Relaxed structures: PdNi6Ge4

In PdNi6Ge4, every Ge atom was replaced by Si or Sn. Each began in the structure of PdNi6Ge4, and the atoms and the lattice relaxed within its symmetry.

PdNi6Ge4 (P3m1), unstable to distortion according to a learned potential, relaxed in PBEsol (VASP):
{"group": "P3m1", "cell": {"a": 3.977, "c": 10.23}, "sites": [["Ge", "1b", "1/3", "2/3", 0.5123], ["Ge", "1b", "1/3", "2/3", 0.9872], ["Ge", "1c", "2/3", "1/3", 0.2741], ["Ge", "1c", "2/3", "1/3", 0.7594], ["Ni", "1a", 0, 0, 0.1036], ["Ni", "1a", 0, 0, 0.3773], ["Ni", "1a", 0, 0, 0.6264], ["Ni", "1a", 0, 0, 0.87], ["Ni", "1b", "1/3", "2/3", 0.7525], ["Ni", "1c", "2/3", "1/3", 0.5075], ["Pd", "1b", "1/3", "2/3", 0.2297]]}

PdNi6Si4 (P3m1), unstable to distortion according to a learned potential, relaxed in PBEsol (VASP):
{"group": "P3m1", "cell": {"a": 3.86, "c": 10.103}, "sites": [["Ni", "1a", 0, 0, 0.0998], ["Ni", "1a", 0, 0, 0.3779], ["Ni", "1a", 0, 0, 0.627], ["Ni", "1a", 0, 0, 0.8698], ["Ni", "1b", "1/3", "2/3", 0.752], ["Ni", "1c", "2/3", "1/3", 0.5079], ["Pd", "1b", "1/3", "2/3", 0.2284], ["Si", "1b", "1/3", "2/3", 0.5133], ["Si", "1b", "1/3", "2/3", 0.9856], ["Si", "1c", "2/3", "1/3", 0.2797], ["Si", "1c", "2/3", "1/3", 0.7587]]}

PdNi6Si4 (P3m1), held on the lattice of PdNi6Ge4, relaxed in r2SCAN (VASP):
{"group": "P3m1", "cell": {"a": 3.958, "c": 10.487}, "sites": [["Ni", "1a", 0, 0, 0.0926], ["Ni", "1a", 0, 0, 0.3775], ["Ni", "1a", 0, 0, 0.6274], ["Ni", "1a", 0, 0, 0.8677], ["Ni", "1b", "1/3", "2/3", 0.7554], ["Ni", "1c", "2/3", "1/3", 0.5076], ["Pd", "1b", "1/3", "2/3", 0.225], ["Si", "1b", "1/3", "2/3", 0.5232], ["Si", "1b", "1/3", "2/3", 0.9851], ["Si", "1c", "2/3", "1/3", 0.2872], ["Si", "1c", "2/3", "1/3", 0.7514]]}

PdNi6Si4 (P3m1), held on the lattice of PdNi6Ge4, relaxed in PBEsol (VASP):
{"group": "P3m1", "cell": {"a": 3.977, "c": 10.229}, "sites": [["Ni", "1a", 0, 0, 0.1013], ["Ni", "1a", 0, 0, 0.3768], ["Ni", "1a", 0, 0, 0.6261], ["Ni", "1a", 0, 0, 0.8694], ["Ni", "1b", "1/3", "2/3", 0.7543], ["Ni", "1c", "2/3", "1/3", 0.5063], ["Pd", "1b", "1/3", "2/3", 0.2305], ["Si", "1b", "1/3", "2/3", 0.5153], ["Si", "1b", "1/3", "2/3", 0.9873], ["Si", "1c", "2/3", "1/3", 0.2779], ["Si", "1c", "2/3", "1/3", 0.7549]]}
